Relaxed structures: InGaSbCl

In InGaSbCl, every Sb atom was replaced by As or Bi. Each began in the structure of InGaSbCl, and the atoms and the lattice relaxed within its symmetry.

InGaBiCl (P3m1), held on the lattice of InGaSbCl, relaxed in rev-vdW-DF2 (VASP):
{"group": "P3m1", "cell": {"a": 3.71, "c": 20.099}, "sites": [["Bi", "1b", "1/3", "2/3", 0.3302], ["Bi", "1b", "1/3", "2/3", 0.6638], ["Cl", "1c", "2/3", "1/3", 0.1807], ["Cl", "1c", "2/3", "1/3", 0.8231], ["Ga", "1a", 0, 0, 0.9035], ["Ga", "1c", "2/3", "1/3", 0.5717], ["In", "1a", 0, 0, 0.0874], ["In", "1c", "2/3", "1/3", 0.4396]]}
